Crystal record: CuSn2ZnO4 (P4mm)

CuSn2ZnO4 was built from MgSn2ZnO4 (P4mm; itself made from SnO by substitution) by replacing Mg by Cu.

How was it computed?
The geometry is from PBE+D3(BJ) (VASP, 520 eV cutoff) under symmetry constraints.

Computing times, on virtual CPUs of a shared server
Method | k-points | One run
PBE+D3(BJ) (VASP) | 9×9×5 | 5.4 min on 1 CPU
One run is the wall time to compute the 8-atom cell from scratch, at fixed geometry with those k-points, plus any analysis of its bands, orbitals and charges, which differs between methods.

A machine-learned potential finds that this structure, once disturbed, distorts and gains at least 59 meV per atom. The density of states is a broadened average over interpolated bands, and can be 20% or more from the value at the Fermi level itself.

Where are the atoms?
data_CuSn2ZnO4
_symmetry_space_group_name_H-M 'P4mm'
_symmetry_Int_Tables_number 99
_cell_length_a 3.846
_cell_length_b 3.846
_cell_length_c 7.825
_cell_angle_alpha 90
_cell_angle_beta 90
_cell_angle_gamma 90
loop_
_atom_site_label
_atom_site_fract_x
_atom_site_fract_y
_atom_site_fract_z
O1 0 0.5 0.9553
O2 0 0.5 0.5577
Cu1 0 0 0.6022
Zn1 0.5 0.5 0.8723
Sn1 0 0 0.0951
Sn2 0.5 0.5 0.4044

What does the calculation predict?
Property | PBE+D3(BJ)
Formation energy (eV/atom) | −1.044
Volume per atom (Å³) | 14.47
Density of states at E_F (states/eV per atom) | 0.23

It has no band gap in PBE+D3(BJ), and the states at the Fermi level are mainly O p and Cu d.